Relaxed structures: CdSnP2

In CdSnP2, one Sn atom in 8 was replaced by Ti or Se. All runs used one cell of 32 atoms, in which the atoms and the lattice relaxed.

Ti substituting for Sn in CdSnP2 (I-42d), 1 in 8, relaxed in HSE06:
{"group": "I-4", "cell": {"a": 8.373, "c": 23.033}, "sites": [["Cd", "4e", 0, 0, 0.2509], ["Cd", "4f", 0, 0.5, 0.5011], ["Cd", "8g", 0.2447, 0.2486, 0.8767], ["P", "8g", 0.0027, 0.7538, 0.4378], ["P", "8g", 0.0031, 0.2554, 0.6865], ["P", "8g", 0.0041, 0.2536, 0.1875], ["P", "8g", 0.0105, 0.7656, 0.9407], ["Sn", "2b", 0, 0, 0.5], ["Sn", "2c", 0, 0.5, 0.25], ["Sn", "2d", 0, 0.5, 0.75], ["Sn", "8g", 0.2493, 0.7494, 0.3755], ["Ti", "2a", 0, 0, 0]]}

Ti substituting for Sn in CdSnP2 (I-42d), 1 in 8, relaxed in PBEsol:
{"group": "I-4", "cell": {"a": 8.308, "c": 22.96}, "sites": [["Cd", "4e", 0, 0, 0.2507], ["Cd", "4f", 0, 0.5, 0.5017], ["Cd", "8g", 0.2432, 0.2487, 0.877], ["P", "8g", 0, 0.2527, 0.6865], ["P", "8g", 0.0004, 0.2491, 0.4379], ["P", "8g", 0.0015, 0.2511, 0.1874], ["P", "8g", 0.009, 0.7642, 0.9411], ["Sn", "2b", 0, 0, 0.5], ["Sn", "2c", 0, 0.5, 0.25], ["Sn", "2d", 0, 0.5, 0.75], ["Sn", "8g", 0.2488, 0.7499, 0.3755], ["Ti", "2a", 0, 0, 0]]}

Ti substituting for Sn in CdSnP2 (I-42d), 1 in 8, relaxed in r2SCAN:
{"group": "I-4", "cell": {"a": 8.373, "c": 23.057}, "sites": [["Cd", "4e", 0, 0, 0.2507], ["Cd", "4f", 0, 0.5, 0.5015], ["Cd", "8g", 0.2442, 0.2488, 0.8768], ["P", "8g", 0.0018, 0.753, 0.4378], ["P", "8g", 0.0023, 0.2545, 0.6866], ["P", "8g", 0.0034, 0.253, 0.1875], ["P", "8g", 0.0099, 0.765, 0.9408], ["Sn", "2b", 0, 0, 0.5], ["Sn", "2c", 0, 0.5, 0.25], ["Sn", "2d", 0, 0.5, 0.75], ["Sn", "8g", 0.2492, 0.7497, 0.3755], ["Ti", "2a", 0, 0, 0]]}

Se substituting for Sn in CdSnP2 (I-42d), 1 in 8, relaxed in HSE06:
{"group": "I-4", "cell": {"a": 8.395, "c": 23.173}, "sites": [["Cd", "4e", 0, 0, 0.25], ["Cd", "4f", 0, 0.5, 0.0007], ["Cd", "8g", 0.2486, 0.749, 0.1251], ["P", "8g", 0.0035, 0.2547, 0.6876], ["P", "8g", 0.0036, 0.7532, 0.9374], ["P", "8g", 0.0054, 0.7551, 0.4374], ["P", "8g", 0.0057, 0.2545, 0.1876], ["Se", "2a", 0, 0, 0], ["Sn", "2b", 0, 0, 0.5], ["Sn", "2c", 0, 0.5, 0.25], ["Sn", "2d", 0, 0.5, 0.75], ["Sn", "8g", 0.2489, 0.749, 0.8751]]}

Se substituting for Sn in CdSnP2 (I-42d), 1 in 8, relaxed in PBEsol:
{"group": "I-4", "cell": {"a": 8.334, "c": 23.094}, "sites": [["Cd", "4e", 0, 0, 0.2503], ["Cd", "4f", 0, 0.5, 0.0007], ["Cd", "8g", 0.2484, 0.749, 0.1251], ["P", "8g", 0.0005, 0.7508, 0.9377], ["P", "8g", 0.001, 0.2524, 0.6874], ["P", "8g", 0.0031, 0.7525, 0.4373], ["P", "8g", 0.0033, 0.2517, 0.1876], ["Se", "2a", 0, 0, 0], ["Sn", "2b", 0, 0, 0.5], ["Sn", "2c", 0, 0.5, 0.25], ["Sn", "2d", 0, 0.5, 0.75], ["Sn", "8g", 0.2481, 0.7491, 0.8752]]}

Se substituting for Sn in CdSnP2 (I-42d), 1 in 8, relaxed in r2SCAN:
{"group": "I-4", "cell": {"a": 8.398, "c": 23.197}, "sites": [["Cd", "4e", 0, 0, 0.2499], ["Cd", "4f", 0, 0.5, 0.0008], ["Cd", "8g", 0.2485, 0.7488, 0.1252], ["P", "8g", 0.0026, 0.7514, 0.9372], ["P", "8g", 0.0027, 0.2538, 0.6877], ["P", "8g", 0.0048, 0.7544, 0.4373], ["P", "8g", 0.0052, 0.2539, 0.1875], ["Se", "2a", 0, 0, 0], ["Sn", "2b", 0, 0, 0.5], ["Sn", "2c", 0, 0.5, 0.25], ["Sn", "2d", 0, 0.5, 0.75], ["Sn", "8g", 0.2487, 0.2513, 0.6249]]}
